Crystal record: Pd2NiSb (Pmma)

The starting structure is that of Pd3Bi (Pmma), with the Pd on one of its sites replaced by Ni, and Bi replaced by Sb.

VASP relaxed the atoms and the lattice in PBE, with PBE PAW potentials (Ni_pv, Pd, Sb), a 520 eV cutoff, Gaussian smearing of 0.1 eV and 3×5×6 k-points along the computed cell's own vectors. The spins are collinear and spin–orbit coupling is left out, so no moment has an orbital part. An atom's moment is the part within a sphere round it, so the atoms' moments needn't add up to the cell's.

Computing times, on virtual CPUs of a shared server
Method | k-points | Work | Runs | Total CPU time
PBE (VASP) | 3×5×6 | 1 cell of 16 atoms, relaxed | 5 | 1.9 h
A total includes any relaxation, mostly from another method's geometry, and further runs for band edges, spin states, other properties or references, whose cells and meshes can differ.

The PBE formation energy is against the pure elements, each relaxed by the same method, and has no fitted corrections. In a test on known compounds, such values lay typically 0.05 eV per atom from measured enthalpies, and over 0.18 in one case of ten. It doesn't show whether the crystal is stable against other compounds.

The crystal is orthorhombic, Pmma (No. 51), with a = 9.035 Å, b = 5.743 Å, c = 4.782 Å. These and the sites are of the conventional cell, and the computed one has 16 atoms.

Element | Site | Position | Spin moment in PBE (μB)
Ni | 4g | 0, 0.2530, 0 | 0.00
Pd | 4k | 1/4, 0.2492, 0.6577 | 0.00
Pd | 2d | 0, 1/2, 1/2 | 0.00
Pd | 2e | 1/4, 0, 0.1492 | 0.00
Sb | 2f | 1/4, 1/2, 0.1345 | 0.00
Sb | 2c | 0, 0, 1/2 | 0.00

Net spin moment of the 16-atom cell: PBE gives 0.00 μB
Formation energy: PBE gives −0.256 eV/atom
Volume: PBE gives 15.51 Å³ per atom

In PBE the state given has no atom with a moment of 0.1 μB or more, and no gap or one of under 0.1 eV. Its spins started with sizes of 1.5 μB on Ni. The crystal was first relaxed from a start with parallel spins, and two other patterns of signs were then tried at that geometry. Both ended with much the same moments as the first. An order that wasn't tried may lie lower. The relaxation kept the symmetry of the atoms and their starting spins. Any distortions of under 0.02 Å were then averaged out.